Relaxed structures: Ta2NbFe9

One point defect at a time was put into Ta2NbFe9: Fe vacancy (site 2 of 3); Nb-on-Fe antisite (site 2 of 3); Ta vacancy. The perfect cell has 36 atoms. Its lattice was held, and the atoms relaxed.

Ta2NbFe9 (R-3m), spin-polarized, relaxed in r2SCAN:
{"group": "R-3m", "cell": {"a": 4.806, "c": 23.645}, "sites": [["Fe", "3b", 0, 0, 0.5], ["Fe", "6c", 0, 0, 0.3329], ["Fe", "18h", 0.0035, 0.5017, 0.9146], ["Nb", "3a", 0, 0, 0], ["Ta", "6c", 0, 0, 0.1419]]}

Ta2NbFe9 (R-3m), spin-polarized, relaxed in PBEsol:
{"group": "R-3m", "cell": {"a": 4.683, "c": 22.821}, "sites": [["Fe", "3b", 0, 0, 0.5], ["Fe", "6c", 0, 0, 0.3351], ["Fe", "18h", 0.006, 0.503, 0.9162], ["Nb", "3a", 0, 0, 0], ["Ta", "6c", 0, 0, 0.1392]]}

A neutral Fe vacancy (site 2 of 3) in Ta2NbFe9 (R-3m), 36-atom cell, spin-polarized, relaxed in r2SCAN:
35
Lattice="2.4029 1.3873 7.8818 -7.2086 -4.1619 0 7.2086 -4.1619 0" pbc="T T T"
Fe -2.4 -6.89 0.017
Fe 0.041 -2.795 0.017
Fe 4.809 -4.163 1.89
Fe -3.608 -2.083 1.885
Fe -1.201 -2.077 1.89
Fe -1.211 -6.251 2.032
Fe 1.211 -6.259 2.028
Fe -4.815 -4.146 2.028
Fe 0.006 -4.147 2.027
Fe 1.19 -2.085 2.032
Fe 3.621 -2.083 2.027
Ta 2.424 -4.174 3.343
Ta -2.402 -4.137 3.343
Ta -0.026 -0.015 3.37
Fe -2.412 -1.393 3.868
Fe 0.002 -5.55 3.957
Fe 2.403 -1.385 3.957
Ta -4.838 -2.793 4.543
Ta 0.011 -2.759 4.536
Ta 4.824 -2.773 4.536
Fe 3.588 -4.862 5.84
Fe -2.417 -2.785 5.84
Fe -1.207 -4.834 5.872
Fe 1.211 -4.837 5.871
Fe 2.418 -2.791 5.872
Fe -1.195 -0.69 5.946
Fe 3.625 -0.694 5.871
Fe 7.203 -2.798 5.99
Fe 1.178 -0.687 5.99
Fe -2.405 -4.154 7.876
Fe 2.408 -4.168 7.876
Nb 4.889 -2.822 7.865
Nb 0.001 -2.679 7.865
Fe -2.43 -1.403 7.88
Nb 2.324 1.342 7.875

A neutral Fe vacancy (site 2 of 3) in Ta2NbFe9 (R-3m), 36-atom cell, spin-polarized, relaxed in PBEsol:
35
Lattice="2.3417 1.352 7.607 -7.025 -4.0559 0 7.025 -4.0559 0" pbc="T T T"
Fe 0.007 -5.409 0.045
Fe 2.344 -1.345 0.045
Fe 4.681 -4.061 1.785
Fe -3.506 -2.024 1.809
Fe -1.176 -2.028 1.785
Fe -1.185 -6.108 1.925
Fe 1.195 -6.092 1.924
Fe -4.678 -4.031 1.924
Fe -0.009 -4.042 1.941
Fe 1.143 -2.028 1.925
Fe 3.52 -2.043 1.941
Ta 2.357 -4.065 3.161
Ta -2.342 -4.038 3.161
Ta -0.018 -0.01 3.173
Fe -2.304 -1.33 3.798
Fe 0 -5.456 3.861
Fe 2.3 -1.327 3.861
Ta -4.683 -2.704 4.428
Ta 0.007 -2.716 4.426
Ta 4.677 -2.692 4.426
Fe -1.201 -4.722 5.696
Fe 1.198 -4.717 5.697
Fe 3.492 -4.714 5.671
Fe -2.336 -2.731 5.671
Fe 2.336 -2.735 5.696
Fe 3.539 -0.66 5.697
Fe 7.028 -2.761 5.799
Fe -1.128 -0.651 5.761
Fe 1.123 -0.645 5.799
Fe -0.004 -5.293 7.566
Nb 0 -2.653 7.59
Nb 4.728 -2.729 7.59
Fe -2.43 -1.403 7.552
Fe 2.439 -1.413 7.566
Nb 2.304 1.33 7.598

A neutral Nb-on-Fe antisite (site 2 of 3) in Ta2NbFe9 (R-3m), 36-atom cell, spin-polarized, relaxed in r2SCAN:
36
Lattice="2.4029 1.3873 7.8818 -7.2086 -4.1619 0 7.2086 -4.1619 0" pbc="T T T"
Fe -2.399 -6.915 0.011
Fe -4.823 -2.784 0.016
Fe 0.021 -2.782 0.011
Nb -2.397 -1.384 0.007
Fe -1.213 -6.255 2.012
Fe 1.215 -6.245 2.011
Fe -4.801 -4.149 2.011
Fe -0.008 -4.142 2.004
Fe 1.186 -2.085 2.012
Fe 3.618 -2.097 2.004
Fe 4.806 -4.127 2.09
Fe -3.64 -2.102 2.079
Fe -1.171 -2.098 2.09
Ta -2.404 -4.175 3.365
Ta 2.39 -4.156 3.365
Ta 0.01 0.006 3.36
Fe 0 -5.53 3.916
Fe 2.42 -1.397 3.916
Fe -2.421 -1.398 3.959
Ta -4.797 -2.77 4.529
Ta -0.007 -2.774 4.53
Ta 4.803 -2.781 4.53
Fe 7.21 -2.773 5.807
Fe -1.199 -0.692 5.822
Fe 1.204 -0.693 5.807
Fe -1.217 -4.86 5.861
Fe 1.217 -4.858 5.859
Fe 3.596 -4.836 5.874
Fe -2.391 -2.792 5.874
Fe 2.391 -2.785 5.861
Fe 3.61 -0.679 5.859
Fe -2.404 -4.164 7.868
Fe 2.4 -4.162 7.868
Nb -0.001 -2.89 7.878
Nb -4.703 -2.715 7.87
Nb 4.705 -2.717 7.878

A neutral Nb-on-Fe antisite (site 2 of 3) in Ta2NbFe9 (R-3m), 36-atom cell, spin-polarized, relaxed in PBEsol:
36
Lattice="2.3417 1.352 7.607 -7.025 -4.0559 0 7.025 -4.0559 0" pbc="T T T"
Fe -0.009 -5.405 0.033
Fe 2.34 -1.361 0.033
Nb -2.333 -1.347 0.079
Fe -1.19 -6.087 1.898
Fe 1.183 -6.093 1.9
Fe -4.685 -4.041 1.9
Fe 0.002 -4.036 1.894
Fe 1.158 -2.043 1.898
Fe 3.53 -2.036 1.894
Fe 4.681 -3.979 2.028
Fe -3.578 -2.066 2.025
Fe -1.106 -2.068 2.028
Ta -2.343 -4.079 3.183
Ta 2.321 -4.046 3.183
Ta 0.019 0.011 3.174
Fe -0.001 -5.395 3.781
Fe -2.352 -1.358 3.829
Fe 2.352 -1.36 3.781
Ta -4.668 -2.695 4.417
Ta -0.005 -2.714 4.417
Ta 4.672 -2.703 4.417
Fe 7.021 -2.702 5.616
Fe -1.168 -0.675 5.642
Fe 1.17 -0.681 5.616
Fe -1.192 -4.726 5.688
Fe 1.194 -4.729 5.686
Fe 3.497 -4.712 5.71
Fe -2.332 -2.728 5.71
Fe 2.336 -2.725 5.688
Fe 3.526 -0.658 5.686
Nb -0.003 -2.857 7.596
Nb -4.543 -2.623 7.594
Nb 4.55 -2.63 7.596
Fe 7.027 -1.373 7.568
Fe -2.319 -1.339 7.582
Fe 2.324 -1.339 7.568

A neutral Ta vacancy in Ta2NbFe9 (R-3m), 36-atom cell, spin-polarized, relaxed in r2SCAN:
35
Lattice="2.4029 1.3873 7.8818 -7.2086 -4.1619 0 7.2086 -4.1619 0" pbc="T T T"
Fe 2.408 -6.924 0.02
Fe -0.024 -2.788 0.022
Fe 4.819 -2.776 0.02
Fe -1.211 -6.24 2.04
Fe 1.214 -6.248 2.011
Fe -4.796 -4.153 2.029
Fe -0.008 -4.154 2.037
Fe 4.808 -4.148 2.011
Fe -3.606 -2.091 2.04
Fe -1.199 -2.091 2.037
Fe 1.189 -2.088 2.004
Fe 3.617 -2.077 2.029
Ta 2.405 -4.161 3.359
Ta 0.002 0.002 3.359
Fe 2.389 -1.395 3.95
Fe 0.019 -5.557 3.956
Fe 4.808 -5.528 3.956
Ta -4.71 -2.829 4.495
Ta -0.1 -2.832 4.483
Ta 4.806 -2.664 4.495
Fe -1.206 -4.855 5.885
Fe 1.237 -4.876 5.869
Fe 3.609 -4.817 5.877
Fe 6.007 -4.814 5.869
Fe -2.405 -2.779 5.885
Fe 2.367 -2.794 5.866
Fe 7.245 -2.79 5.877
Fe 1.167 -0.715 5.866
Fe 3.599 -0.697 5.894
Nb -0.014 -2.783 7.811
Fe -2.404 -4.162 7.875
Fe 2.398 -4.16 7.881
Nb -4.794 -2.781 7.854
Nb 4.806 -2.762 7.854
Fe -0.001 -0.005 7.881

A neutral Ta vacancy in Ta2NbFe9 (R-3m), 36-atom cell, spin-polarized, relaxed in PBEsol:
35
Lattice="2.3417 1.352 7.607 -7.025 -4.0559 0 7.025 -4.0559 0" pbc="T T T"
Fe -0.004 -5.406 0.023
Nb -2.343 -4.056 0.026
Fe -2.342 -1.357 0.023
Fe 2.347 -1.349 0.05
Fe -1.195 -6.085 1.933
Fe 1.19 -6.095 1.912
Fe -4.671 -4.031 1.939
Fe -0.012 -4.035 1.934
Fe 4.683 -4.034 1.912
Fe -3.525 -2.048 1.933
Fe -1.159 -2.049 1.934
Fe 1.149 -2.041 1.918
Fe 3.54 -2.03 1.939
Ta 2.341 -4.057 3.208
Ta -0.001 0 3.208
Fe 0.008 -5.412 3.808
Fe 4.684 -5.399 3.808
Fe 2.336 -1.355 3.809
Ta -4.568 -2.771 4.361
Ta -0.111 -2.768 4.363
Ta 4.683 -2.571 4.361
Fe -1.189 -4.72 5.718
Fe 1.208 -4.745 5.681
Fe 3.505 -4.69 5.676
Fe 5.862 -4.693 5.681
Fe -2.34 -2.725 5.718
Fe 2.307 -2.731 5.682
Fe 7.057 -2.731 5.676
Fe 1.13 -0.693 5.682
Fe 3.531 -0.666 5.72
Fe 0.005 -5.402 7.574
Nb -4.682 -2.705 7.598
Nb 4.683 -2.702 7.598
Fe -2.334 -1.351 7.574
Fe 2.329 -1.359 7.575
